Tetragonal MgSc4Ag5 from first principles

The starting structure is a calculated one from the Alexandria database (agm003643529).

Method
The geometry is from r2SCAN (our DFT code, 500 eV cutoff) under symmetry constraints. Single-point runs followed with the hybrid HSE06 (our DFT code). Values from PBEsol (our DFT code) and the machine-learned potential PET-OMat-S follow a separate relaxation.

Computing times, on virtual CPUs of a shared AMD EPYC server
Method | k-points | One run
r2SCAN (our DFT code) | 10×10×2 | 61 s on 1 CPU
r2SCAN (VASP) | 10×10×2 | not given
PBEsol (our DFT code) | 10×10×2 | 37 s on 1 CPU
r2SCAN+D3(BJ)-ATM (our DFT code) | 10×10×2 | 40 s on 1 CPU
HSE06 (our DFT code) | 10×10×2 | 43 s on 8 CPUs
HSEsol (our DFT code) | 10×10×2 | 42 s on 8 CPUs
PET-OMat-S | n/a | under 1 s on 1 CPU
One run is the wall time to compute the 10-atom cell from scratch, at fixed geometry with those k-points, plus any analysis of its bands, orbitals and charges, which differs between methods.

HSE06 tends to make a metal's bands too wide and its moments too large, so a GGA is often nearer to measurement. The density of states is a broadened average over interpolated bands, and can be 20% or more from the value at the Fermi level itself.

Structure
data_MgSc4Ag5
_symmetry_space_group_name_H-M 'P4/mmm'
_symmetry_Int_Tables_number 123
_cell_length_a 3.369
_cell_length_b 3.369
_cell_length_c 17.271
_cell_angle_alpha 90
_cell_angle_beta 90
_cell_angle_gamma 90
loop_
_atom_site_label
_atom_site_fract_x
_atom_site_fract_y
_atom_site_fract_z
Mg1 0 0 0
Sc1 0 0 0.1961
Sc2 0 0 0.3989
Ag1 0.5 0.5 0.5
Ag2 0.5 0.5 0.0965
Ag3 0.5 0.5 0.2971

Properties
Formation energy (eV/atom): r2SCAN gives −0.266, PBEsol gives −0.291, PET-OMat-S gives −0.278
Volume per atom (Å³): r2SCAN gives 19.60, PBEsol gives 19.07, PET-OMat-S gives 20.04
Bulk modulus (GPa): PBEsol gives 86, PET-OMat-S gives 72
Density of states at E_F (states/eV per atom): r2SCAN gives 0.70, HSE06 gives 0.57, PBEsol gives 0.80
Highest phonon at Γ (cm⁻¹): PBEsol gives 233, PET-OMat-S gives 212

It has no band gap in r2SCAN. It has none in HSE06 or HSEsol either.

Stability
At 0 K, PBEsol finds no imaginary vibration at the zone centre.